Orthorhombic RuIrPtNi from first principles

This crystal was derived from FeCoPtNi (Pmmm; itself made from Ni3Fe by substitution) by replacing Fe by Ru, then replacing Co by Ir.

How was it computed?
PBEsol: plane-wave DFT (Quantum ESPRESSO), gave the structure
SevenNet-0: machine-learned potential, relaxed for itself
rSCAN: meta-GGA DFT (GPAW), at the PBEsol geometry

Computing times, on virtual CPUs of a shared server
Method | k-points | One run
PBEsol (Quantum ESPRESSO) | 11×11×11 | 1.7 min on 6 CPUs
rSCAN (GPAW) | 11×11×11 | not given
SevenNet-0 | n/a | under 1 s on 1 CPU
One run is the wall time to compute the 4-atom cell from scratch, at fixed geometry with those k-points, plus any analysis of its bands, orbitals and charges, which differs between methods.

The density of states is a broadened average over interpolated bands, and can be 20% or more from the value at the Fermi level itself. The properties listed below are for a state with no moment on Ni. The Fermi velocity is from interpolated bands, which at times puts it 10 to 20% too low.

Where are the atoms?
The crystal is orthorhombic, Pmmm (No. 47), with a = 3.741 Å, b = 3.759 Å, c = 3.782 Å. Its sites are Ru 1a (0, 0, 0); Ir 1f (1/2, 1/2, 0); Ni 1g (0, 1/2, 1/2); Pt 1d (1/2, 0, 1/2).

What is known of its stability?
At 0 K, SevenNet-0 finds no imaginary vibration in a supercell of 32 atoms. In PBEsol it is unstable against its elements.

What does the calculation predict?
Property | Method and value
Formation energy (eV/atom) | PBEsol gives 0.100, SevenNet-0 gives 0.064
Volume per atom (Å³) | PBEsol gives 13.30, SevenNet-0 gives 13.81
Bulk modulus (GPa) | SevenNet-0 gives 282
Density of states at E_F (states/eV per atom) | PBEsol gives 1.62, rSCAN gives 1.47
Mean Fermi velocity (10⁵ m/s) | PBEsol gives 2.9, rSCAN gives 3.2

It has no band gap in PBEsol, and the states at the Fermi level are mainly Ru d, Ni d and Ir d.